Relaxed structures: MoReSn2S8

In MoReSn2S8, one Mo atom in 4 was replaced by W or Bi. All runs used one cell of 48 atoms, in which the atoms and the lattice relaxed.

MoReSn2S8 (P-6m2), relaxed in rVV10:
{"group": "P-6m2", "cell": {"a": 3.457, "c": 24.128}, "sites": [["Mo", "1d", "1/3", "2/3", 0.5], ["Re", "1c", "1/3", "2/3", 0], ["S", "2g", 0, 0, 0.0593], ["S", "2g", 0, 0, 0.4375], ["S", "2h", "1/3", "2/3", 0.1792], ["S", "2h", "1/3", "2/3", 0.3168], ["Sn", "2g", 0, 0, 0.2483]]}

MoReSn2S8 (P-6m2), relaxed in r2SCAN+rVV10:
{"group": "P-6m2", "cell": {"a": 3.399, "c": 24.27}, "sites": [["Mo", "1d", "1/3", "2/3", 0.5], ["Re", "1c", "1/3", "2/3", 0], ["S", "2g", 0, 0, 0.058], ["S", "2g", 0, 0, 0.4386], ["S", "2h", "1/3", "2/3", 0.1809], ["S", "2h", "1/3", "2/3", 0.315], ["Sn", "2g", 0, 0, 0.2482]]}

MoReSn2S8 (P-6m2), relaxed in HSE06+D3(BJ):
{"group": "P-6m2", "cell": {"a": 3.353, "c": 23.335}, "sites": [["Mo", "1d", "1/3", "2/3", 0.5], ["Re", "1c", "1/3", "2/3", 0], ["S", "2g", 0, 0, 0.0599], ["S", "2g", 0, 0, 0.4367], ["S", "2h", "1/3", "2/3", 0.179], ["S", "2h", "1/3", "2/3", 0.3174], ["Sn", "2g", 0, 0, 0.2484]]}

W substituting for Mo in MoReSn2S8 (P-6m2), 1 in 4, relaxed in r2SCAN+D3(BJ) (doubtful: the cells may differ in a second way, such as a distortion that only some of them made, so their differences needn't come from the stated change):
{"group": "P-6m2", "cell": {"a": 6.778, "c": 24.289}, "sites": [["Mo", "3k", 0.0021, 0.5011, 0.5], ["Re", "1a", 0, 0, 0], ["Re", "3j", 0.0243, 0.5121, 0], ["S", "2g", 0, 0, 0.1817], ["S", "2g", 0, 0, 0.3157], ["S", "2h", "1/3", "2/3", 0.0624], ["S", "2h", "1/3", "2/3", 0.4385], ["S", "6n", 0.3311, 0.1656, 0.4387], ["S", "6n", 0.3411, 0.1706, 0.057], ["S", "6n", 0.5, 0, 0.1819], ["S", "6n", 0.5001, 0.0001, 0.3157], ["Sn", "2h", "1/3", "2/3", 0.249], ["Sn", "6n", 0.3332, 0.1666, 0.2489], ["W", "1b", 0, 0, 0.5]]}

W substituting for Mo in MoReSn2S8 (P-6m2), 1 in 4, relaxed in rVV10:
{"group": "P-6m2", "cell": {"a": 6.913, "c": 24.141}, "sites": [["Mo", "3k", 0.0022, 0.5011, 0.5], ["Re", "1a", 0, 0, 0], ["Re", "3j", 0.0003, 0.5002, 0], ["S", "2g", 0, 0, 0.1791], ["S", "2g", 0, 0, 0.3166], ["S", "2h", "1/3", "2/3", 0.0593], ["S", "2h", "1/3", "2/3", 0.4374], ["S", "6n", 0.0002, 0.5001, 0.1792], ["S", "6n", 0.331, 0.1655, 0.4376], ["S", "6n", 0.3334, 0.1667, 0.0592], ["S", "6n", 0.5001, 0.0002, 0.3167], ["Sn", "2h", "1/3", "2/3", 0.2483], ["Sn", "6n", 0.3333, 0.1667, 0.2481], ["W", "1b", 0, 0, 0.5]]}

W substituting for Mo in MoReSn2S8 (P-6m2), 1 in 4, relaxed in r2SCAN+rVV10 (doubtful: the cells may differ in a second way, such as a distortion that only some of them made, so their differences needn't come from the stated change):
{"group": "P-6m2", "cell": {"a": 6.783, "c": 24.347}, "sites": [["Mo", "3k", 0.0021, 0.501, 0.5], ["Re", "1a", 0, 0, 0], ["Re", "3j", 0.0245, 0.5123, 0], ["S", "2g", 0, 0, 0.1813], ["S", "2g", 0, 0, 0.3151], ["S", "2h", "1/3", "2/3", 0.0623], ["S", "2h", "1/3", "2/3", 0.4385], ["S", "6n", 0.3311, 0.1655, 0.4387], ["S", "6n", 0.3411, 0.1706, 0.0569], ["S", "6n", 0.5, 0.0001, 0.3151], ["S", "6n", 0.5001, 0.0001, 0.1814], ["Sn", "2h", "1/3", "2/3", 0.2484], ["Sn", "6n", 0.3332, 0.1666, 0.2484], ["W", "1b", 0, 0, 0.5]]}

W substituting for Mo in MoReSn2S8 (P-6m2), 1 in 4, relaxed in HSE06+D3(BJ) (doubtful: the cells may differ in a second way, such as a distortion that only some of them made, so their differences needn't come from the stated change):
{"group": "P-6m2", "cell": {"a": 6.67, "c": 23.497}, "sites": [["Mo", "3k", 0.0019, 0.5009, 0.5], ["Re", "1a", 0, 0, 0], ["Re", "3j", 0.0359, 0.5179, 0], ["S", "2g", 0, 0, 0.18], ["S", "2g", 0, 0, 0.3177], ["S", "2h", "1/3", "2/3", 0.068], ["S", "2h", "1/3", "2/3", 0.4367], ["S", "6n", 0.0009, 0.5004, 0.3176], ["S", "6n", 0.3321, 0.1661, 0.4368], ["S", "6n", 0.3464, 0.1732, 0.0582], ["S", "6n", 0.5007, 0.0015, 0.1801], ["Sn", "2h", "1/3", "2/3", 0.2485], ["Sn", "6n", 0.3332, 0.1666, 0.249], ["W", "1b", 0, 0, 0.5]]}

Bi substituting for Mo in MoReSn2S8 (P-6m2), 1 in 4, relaxed in r2SCAN+D3(BJ) (doubtful: the cells may differ in a second way, such as a distortion that only some of them made, so their differences needn't come from the stated change):
{"group": "P-6m2", "cell": {"a": 6.889, "c": 24.053}, "sites": [["Bi", "1b", 0, 0, 0.5], ["Mo", "3k", 0.5059, 0.0118, 0.5], ["Re", "1a", 0, 0, 0], ["Re", "3j", 0.0188, 0.5094, 0], ["S", "2g", 0, 0, 0.1813], ["S", "2g", 0, 0, 0.3159], ["S", "2h", "1/3", "2/3", 0.0609], ["S", "2h", "1/3", "2/3", 0.4401], ["S", "6n", 0.0013, 0.5006, 0.315], ["S", "6n", 0.3386, 0.1693, 0.0572], ["S", "6n", 0.3661, 0.1831, 0.4357], ["S", "6n", 0.5006, 0.0012, 0.1806], ["Sn", "2h", "1/3", "2/3", 0.2473], ["Sn", "6n", 0.3333, 0.1667, 0.2486]]}

Bi substituting for Mo in MoReSn2S8 (P-6m2), 1 in 4, relaxed in rVV10:
{"group": "P-6m2", "cell": {"a": 7.026, "c": 23.923}, "sites": [["Bi", "1b", 0, 0, 0.5], ["Mo", "3k", 0.5064, 0.0129, 0.5], ["Re", "1a", 0, 0, 0], ["Re", "3j", 0.0007, 0.5004, 0], ["S", "2g", 0, 0, 0.18], ["S", "2g", 0, 0, 0.3182], ["S", "2h", "1/3", "2/3", 0.0592], ["S", "2h", "1/3", "2/3", 0.4391], ["S", "6n", 0.0027, 0.5014, 0.3165], ["S", "6n", 0.3334, 0.1667, 0.0591], ["S", "6n", 0.3681, 0.184, 0.4344], ["S", "6n", 0.5012, 0.0024, 0.1785], ["Sn", "2h", "1/3", "2/3", 0.2462], ["Sn", "6n", 0.3335, 0.1668, 0.2489]]}

Bi substituting for Mo in MoReSn2S8 (P-6m2), 1 in 4, relaxed in r2SCAN+rVV10 (doubtful: the cells may differ in a second way, such as a distortion that only some of them made, so their differences needn't come from the stated change):
{"group": "P-6m2", "cell": {"a": 6.895, "c": 24.096}, "sites": [["Bi", "1b", 0, 0, 0.5], ["Mo", "3k", 0.506, 0.012, 0.5], ["Re", "1a", 0, 0, 0], ["Re", "3j", 0.0194, 0.5097, 0], ["S", "2g", 0, 0, 0.1814], ["S", "2g", 0, 0, 0.3159], ["S", "2h", "1/3", "2/3", 0.0609], ["S", "2h", "1/3", "2/3", 0.4402], ["S", "6n", 0.0012, 0.5006, 0.315], ["S", "6n", 0.3387, 0.1694, 0.0571], ["S", "6n", 0.3661, 0.1831, 0.4358], ["S", "6n", 0.5006, 0.0011, 0.1807], ["Sn", "2h", "1/3", "2/3", 0.2475], ["Sn", "6n", 0.3334, 0.1667, 0.2486]]}

Bi substituting for Mo in MoReSn2S8 (P-6m2), 1 in 4, relaxed in HSE06+D3(BJ) (doubtful: the cells may differ in a second way, such as a distortion that only some of them made, so their differences needn't come from the stated change):
{"group": "P-6m2", "cell": {"a": 6.792, "c": 23.235}, "sites": [["Bi", "1b", 0, 0, 0.5], ["Mo", "3k", 0.5058, 0.0115, 0.5], ["Re", "1a", 0, 0, 0], ["Re", "3j", 0.0268, 0.5134, 0], ["S", "2g", 0, 0, 0.1802], ["S", "2g", 0, 0, 0.3187], ["S", "2h", "1/3", "2/3", 0.0648], ["S", "2h", "1/3", "2/3", 0.4384], ["S", "6n", 0.0022, 0.5011, 0.3173], ["S", "6n", 0.3427, 0.1714, 0.0585], ["S", "6n", 0.3655, 0.1828, 0.434], ["S", "6n", 0.5011, 0.0022, 0.1792], ["Sn", "2h", "1/3", "2/3", 0.2473], ["Sn", "6n", 0.3333, 0.1666, 0.2493]]}
